Relaxed structures: C22H12S4

In C22H12S4, every S atom was replaced by O, Se or Te. Each began in the structure of C22H12S4, and the atoms and the lattice relaxed within its symmetry.

C22H12O4 (P-1), relaxed in rVV10 (VASP):
{"group": "P-1", "cell": {"a": 5.892, "b": 7.488, "c": 16.634, "alpha": 88.54, "beta": 84.4, "gamma": 85.57}, "sites": [["C", "2i", 0.0332, 0.7855, 0.782], ["C", "2i", 0.0473, 0.5431, 0.9676], ["C", "2i", 0.0508, 0.7581, 0.1718], ["C", "2i", 0.0669, 0.7298, 0.2568], ["C", "2i", 0.0762, 0.6917, 0.8511], ["C", "2i", 0.0926, 0.6842, 0.4255], ["C", "2i", 0.0963, 0.3725, 0.6107], ["C", "2i", 0.1073, 0.3511, 0.6932], ["C", "2i", 0.1839, 0.8742, 0.6438], ["C", "2i", 0.2167, 0.7876, 0.7192], ["C", "2i", 0.2282, 0.8358, 0.1286], ["C", "2i", 0.2611, 0.7856, 0.2937], ["C", "2i", 0.2685, 0.7599, 0.3784], ["C", "2i", 0.2911, 0.603, 0.8624], ["C", "2i", 0.3589, 0.8718, 0.5819], ["C", "2i", 0.3878, 0.3032, 0.3345], ["C", "2i", 0.4185, 0.8891, 0.1649], ["C", "2i", 0.4258, 0.218, 0.4074], ["C", "2i", 0.4373, 0.6974, 0.7307], ["C", "2i", 0.4401, 0.8687, 0.2457], ["C", "2i", 0.4589, 0.9641, 0.0351], ["C", "2i", 0.4744, 0.6047, 0.8053], ["H", "2i", 0.0178, 0.9427, 0.6353], ["H", "2i", 0.0993, 0.2756, 0.8561], ["H", "2i", 0.1014, 0.6674, 0.4905], ["H", "2i", 0.1337, 0.1485, 0.2267], ["H", "2i", 0.2225, 0.3736, 0.3265], ["H", "2i", 0.2339, 0.4343, 0.574], ["H", "2i", 0.2524, 0.3955, 0.7209], ["H", "2i", 0.2891, 0.2209, 0.4566], ["H", "2i", 0.329, 0.939, 0.5246], ["H", "2i", 0.3611, 0.4651, 0.1853], ["H", "2i", 0.4157, 0.0852, 0.7267], ["H", "2i", 0.4164, 0.8018, 0.4054], ["O", "2i", 0.0756, 0.3388, 0.0811], ["O", "2i", 0.2534, 0.8815, 0.0467], ["O", "2i", 0.2761, 0.5131, 0.9371], ["O", "2i", 0.4339, 0.0324, 0.8938]]}

C22H12O4 (P-1), relaxed in r2SCAN+rVV10 (our DFT code):
{"group": "P-1", "cell": {"a": 5.925, "b": 7.465, "c": 16.707, "alpha": 88.53, "beta": 83.24, "gamma": 85.98}, "sites": [["C", "2i", 0.0316, 0.7772, 0.7829], ["C", "2i", 0.0461, 0.5403, 0.9667], ["C", "2i", 0.0537, 0.7616, 0.1729], ["C", "2i", 0.0694, 0.734, 0.2569], ["C", "2i", 0.0735, 0.6839, 0.851], ["C", "2i", 0.0936, 0.368, 0.6109], ["C", "2i", 0.0945, 0.6879, 0.4235], ["C", "2i", 0.1045, 0.346, 0.6925], ["C", "2i", 0.1843, 0.8687, 0.6458], ["C", "2i", 0.2151, 0.7814, 0.72], ["C", "2i", 0.2303, 0.8388, 0.1288], ["C", "2i", 0.2624, 0.7894, 0.2919], ["C", "2i", 0.2695, 0.7634, 0.3756], ["C", "2i", 0.2864, 0.5977, 0.8612], ["C", "2i", 0.3593, 0.8693, 0.5839], ["C", "2i", 0.3915, 0.3036, 0.3346], ["C", "2i", 0.4194, 0.892, 0.1633], ["C", "2i", 0.4273, 0.2179, 0.4064], ["C", "2i", 0.4333, 0.6937, 0.7304], ["C", "2i", 0.4411, 0.8718, 0.2431], ["C", "2i", 0.4589, 0.9649, 0.0352], ["C", "2i", 0.469, 0.6011, 0.804], ["H", "2i", 0.0195, 0.9355, 0.6382], ["H", "2i", 0.0955, 0.2727, 0.8535], ["H", "2i", 0.1033, 0.6703, 0.4878], ["H", "2i", 0.1336, 0.1579, 0.225], ["H", "2i", 0.2276, 0.3723, 0.3272], ["H", "2i", 0.2307, 0.4297, 0.5737], ["H", "2i", 0.2489, 0.3899, 0.719], ["H", "2i", 0.2902, 0.218, 0.4555], ["H", "2i", 0.331, 0.9368, 0.5274], ["H", "2i", 0.3677, 0.467, 0.1878], ["H", "2i", 0.4154, 0.0823, 0.7306], ["H", "2i", 0.4168, 0.805, 0.4013], ["O", "2i", 0.0753, 0.3469, 0.0814], ["O", "2i", 0.2561, 0.8836, 0.0483], ["O", "2i", 0.2705, 0.5108, 0.9351], ["O", "2i", 0.4357, 0.0309, 0.8959]]}

C22H12Se4 (P-1), relaxed in r2SCAN+rVV10 (our DFT code):
{"group": "P-1", "cell": {"a": 6.005, "b": 8.005, "c": 18.179, "alpha": 86.84, "beta": 83.27, "gamma": 85.33}, "sites": [["C", "2i", 0.036, 0.5234, 0.9649], ["C", "2i", 0.0466, 0.7665, 0.7591], ["C", "2i", 0.0498, 0.7545, 0.2038], ["C", "2i", 0.0655, 0.7356, 0.2808], ["C", "2i", 0.0813, 0.3594, 0.5955], ["C", "2i", 0.0821, 0.6733, 0.823], ["C", "2i", 0.0997, 0.3422, 0.6703], ["C", "2i", 0.1044, 0.6996, 0.4333], ["C", "2i", 0.1884, 0.8696, 0.6334], ["C", "2i", 0.2122, 0.8314, 0.1573], ["C", "2i", 0.2199, 0.7746, 0.6997], ["C", "2i", 0.2538, 0.7956, 0.3098], ["C", "2i", 0.269, 0.7744, 0.3869], ["C", "2i", 0.2931, 0.5843, 0.8301], ["C", "2i", 0.3599, 0.8753, 0.5764], ["C", "2i", 0.395, 0.3078, 0.3532], ["C", "2i", 0.3961, 0.895, 0.1863], ["C", "2i", 0.4169, 0.8766, 0.261], ["C", "2i", 0.4306, 0.2139, 0.417], ["C", "2i", 0.4326, 0.6844, 0.7066], ["C", "2i", 0.4616, 0.972, 0.0343], ["C", "2i", 0.4643, 0.5891, 0.773], ["H", "2i", 0.0271, 0.9382, 0.6282], ["H", "2i", 0.0922, 0.2926, 0.8182], ["H", "2i", 0.1142, 0.1643, 0.2464], ["H", "2i", 0.1181, 0.6855, 0.4923], ["H", "2i", 0.2102, 0.4188, 0.5587], ["H", "2i", 0.2343, 0.3774, 0.3479], ["H", "2i", 0.2417, 0.388, 0.6927], ["H", "2i", 0.2967, 0.2087, 0.4624], ["H", "2i", 0.3324, 0.9481, 0.5257], ["H", "2i", 0.3745, 0.4798, 0.222], ["H", "2i", 0.4131, 0.8192, 0.4085], ["H", "2i", 0.443, 0.0747, 0.7165], ["Se", "2i", 0.146, 0.3384, 0.0962], ["Se", "2i", 0.1972, 0.8552, 0.0541], ["Se", "2i", 0.333, 0.4663, 0.9211], ["Se", "2i", 0.3952, 0.9913, 0.8807]]}

C22H12Te4 (P-1), relaxed in r2SCAN+rVV10 (our DFT code):
{"group": "P-1", "cell": {"a": 6.298, "b": 8.692, "c": 17.87, "alpha": 90.83, "beta": 96.93, "gamma": 95.97}, "sites": [["C", "2i", 0.031, 0.4828, 0.0359], ["C", "2i", 0.0575, 0.2346, 0.2468], ["C", "2i", 0.0596, 0.2433, 0.7889], ["C", "2i", 0.0615, 0.6412, 0.4102], ["C", "2i", 0.0739, 0.2647, 0.7114], ["C", "2i", 0.0795, 0.66, 0.3349], ["C", "2i", 0.0877, 0.3297, 0.1873], ["C", "2i", 0.1119, 0.3044, 0.5578], ["C", "2i", 0.2011, 0.1188, 0.3652], ["C", "2i", 0.2094, 0.1682, 0.833], ["C", "2i", 0.226, 0.221, 0.3053], ["C", "2i", 0.2492, 0.209, 0.679], ["C", "2i", 0.2646, 0.2321, 0.6016], ["C", "2i", 0.2896, 0.4182, 0.1846], ["C", "2i", 0.3699, 0.1053, 0.4202], ["C", "2i", 0.3795, 0.1085, 0.8002], ["C", "2i", 0.3995, 0.1304, 0.725], ["C", "2i", 0.402, 0.7041, 0.6388], ["C", "2i", 0.4285, 0.3112, 0.3032], ["C", "2i", 0.4304, 0.8057, 0.5817], ["C", "2i", 0.4544, 0.4104, 0.2422], ["C", "2i", 0.4625, 0.0257, 0.9661], ["H", "2i", 0.0474, 0.0503, 0.3666], ["H", "2i", 0.0722, 0.7117, 0.1867], ["H", "2i", 0.0956, 0.8347, 0.7509], ["H", "2i", 0.1252, 0.3194, 0.4983], ["H", "2i", 0.181, 0.5843, 0.4453], ["H", "2i", 0.2117, 0.6174, 0.3099], ["H", "2i", 0.2487, 0.6349, 0.6404], ["H", "2i", 0.2982, 0.8173, 0.538], ["H", "2i", 0.3478, 0.0257, 0.4654], ["H", "2i", 0.3911, 0.5218, 0.7591], ["H", "2i", 0.3992, 0.1913, 0.5774], ["H", "2i", 0.4702, 0.9139, 0.3005], ["Te", "2i", 0.1662, 0.6567, 0.8992], ["Te", "2i", 0.1859, 0.1437, 0.9482], ["Te", "2i", 0.3427, 0.5494, 0.0897], ["Te", "2i", 0.4042, 0.0178, 0.134]]}

C22H12Se4 (P-1), held on the lattice of C22H12S4, relaxed in r2SCAN+rVV10 (our DFT code):
{"group": "P-1", "cell": {"a": 5.897, "b": 7.745, "c": 18.047, "alpha": 86.22, "beta": 82.51, "gamma": 85.5}, "sites": [["C", "2i", 0.0334, 0.7515, 0.2071], ["C", "2i", 0.0372, 0.524, 0.9645], ["C", "2i", 0.0483, 0.7693, 0.756], ["C", "2i", 0.0487, 0.731, 0.2846], ["C", "2i", 0.0858, 0.6761, 0.8211], ["C", "2i", 0.0861, 0.6916, 0.4381], ["C", "2i", 0.105, 0.3662, 0.5901], ["C", "2i", 0.1224, 0.3478, 0.6653], ["C", "2i", 0.19, 0.8702, 0.6276], ["C", "2i", 0.2017, 0.8289, 0.1594], ["C", "2i", 0.2251, 0.7776, 0.6956], ["C", "2i", 0.2424, 0.7899, 0.313], ["C", "2i", 0.2568, 0.7669, 0.3906], ["C", "2i", 0.3019, 0.5875, 0.8285], ["C", "2i", 0.3639, 0.8752, 0.5694], ["C", "2i", 0.3809, 0.3032, 0.3581], ["C", "2i", 0.3905, 0.8923, 0.1878], ["C", "2i", 0.4111, 0.8724, 0.263], ["C", "2i", 0.4201, 0.2112, 0.4235], ["C", "2i", 0.4436, 0.6888, 0.7029], ["C", "2i", 0.4602, 0.971, 0.0348], ["C", "2i", 0.4773, 0.5934, 0.7705], ["H", "2i", 0.0237, 0.9367, 0.6222], ["H", "2i", 0.0986, 0.6768, 0.4976], ["H", "2i", 0.1124, 0.2955, 0.8143], ["H", "2i", 0.1167, 0.1623, 0.2498], ["H", "2i", 0.2154, 0.3713, 0.3527], ["H", "2i", 0.2391, 0.4258, 0.5524], ["H", "2i", 0.2683, 0.3927, 0.6874], ["H", "2i", 0.2842, 0.2053, 0.4699], ["H", "2i", 0.3331, 0.9451, 0.5174], ["H", "2i", 0.3574, 0.4752, 0.2243], ["H", "2i", 0.4054, 0.8106, 0.4116], ["H", "2i", 0.4452, 0.0788, 0.7149], ["Se", "2i", 0.1471, 0.3354, 0.0971], ["Se", "2i", 0.1888, 0.8526, 0.0555], ["Se", "2i", 0.3416, 0.4692, 0.9211], ["Se", "2i", 0.3937, 0.9918, 0.8806]]}
